Relaxed structures: HfNb3O8

In HfNb3O8, every Nb atom was replaced by V, Ta or W. Each began in the structure of HfNb3O8, and the atoms and the lattice relaxed within its symmetry.

HfW3O8 (C2/m), relaxed in PBEsol (VASP):
{"group": "C2/m", "cell": {"a": 9.895, "b": 5.589, "c": 4.949, "beta": 90.55}, "sites": [["Hf", "2b", 0, 0.5, 0], ["O", "4i", 0.1432, 0, 0.718], ["O", "4i", 0.1444, 0.5, 0.7032], ["O", "8j", 0.1099, 0.2383, 0.2191], ["W", "2a", 0, 0, 0], ["W", "4f", 0.25, 0.25, 0.5]]}

HfV3O8 (C2/m), held on the lattice of HfNb3O8, spin-polarized, relaxed in PBEsol (VASP):
{"group": "C2/m", "cell": {"a": 9.729, "b": 6.045, "c": 4.841, "beta": 90.73}, "sites": [["Hf", "2b", 0, 0.5, 0], ["O", "4i", 0.1542, 0.5, 0.6783], ["O", "4i", 0.1614, 0, 0.6923], ["O", "8j", 0.0963, 0.2308, 0.1944], ["V", "2a", 0, 0, 0], ["V", "4f", 0.25, 0.25, 0.5]]}
